Relaxed structures: Pb2TiMnO6

Biaxial strain was applied to Pb2TiMnO6 in the (001) plane. Positive strain is tensile. The atoms and the rest of the lattice relaxed, so that the only stress is the imposed one.

Pb2TiMnO6 (P4/mmm), -2% biaxial strain in the (001) plane, spin-polarized, relaxed in PBE (VASP):
{"group": "P4/mmm", "cell": {"a": 3.856, "c": 7.938}, "sites": [["Mn", "1c", 0.5, 0.5, 0], ["O", "2e", 0, 0.5, 0.5], ["O", "2f", 0, 0.5, 0], ["O", "2h", 0.5, 0.5, 0.2426], ["Pb", "2g", 0, 0, 0.2413], ["Ti", "1d", 0.5, 0.5, 0.5]]}

Pb2TiMnO6 (P4/mmm), -1% biaxial strain in the (001) plane, spin-polarized, relaxed in PBE (VASP):
{"group": "P4/mmm", "cell": {"a": 3.895, "c": 7.866}, "sites": [["Mn", "1c", 0.5, 0.5, 0], ["O", "2e", 0, 0.5, 0.5], ["O", "2f", 0, 0.5, 0], ["O", "2h", 0.5, 0.5, 0.243], ["Pb", "2g", 0, 0, 0.2418], ["Ti", "1d", 0.5, 0.5, 0.5]]}

Pb2TiMnO6 (P4/mmm), +1% biaxial strain in the (001) plane, spin-polarized, relaxed in PBE (VASP):
{"group": "P4/mmm", "cell": {"a": 3.974, "c": 7.734}, "sites": [["Mn", "1c", 0.5, 0.5, 0], ["O", "2e", 0, 0.5, 0.5], ["O", "2f", 0, 0.5, 0], ["O", "2h", 0.5, 0.5, 0.2437], ["Pb", "2g", 0, 0, 0.2425], ["Ti", "1d", 0.5, 0.5, 0.5]]}

Pb2TiMnO6 (P4/mmm), +2% biaxial strain in the (001) plane, spin-polarized, relaxed in PBE (VASP):
{"group": "P4/mmm", "cell": {"a": 4.013, "c": 7.675}, "sites": [["Mn", "1c", 0.5, 0.5, 0], ["O", "2e", 0, 0.5, 0.5], ["O", "2f", 0, 0.5, 0], ["O", "2h", 0.5, 0.5, 0.244], ["Pb", "2g", 0, 0, 0.2428], ["Ti", "1d", 0.5, 0.5, 0.5]]}

Pb2TiMnO6 (P4/mmm), +2% biaxial strain in the (001) plane, other dimensions held, spin-polarized, relaxed in PBE (VASP):
{"group": "P4/mmm", "cell": {"a": 4.013, "c": 7.798}, "sites": [["Mn", "1c", 0.5, 0.5, 0], ["O", "2e", 0, 0.5, 0.5], ["O", "2f", 0, 0.5, 0], ["O", "2h", 0.5, 0.5, 0.2436], ["Pb", "2g", 0, 0, 0.2419], ["Ti", "1d", 0.5, 0.5, 0.5]]}
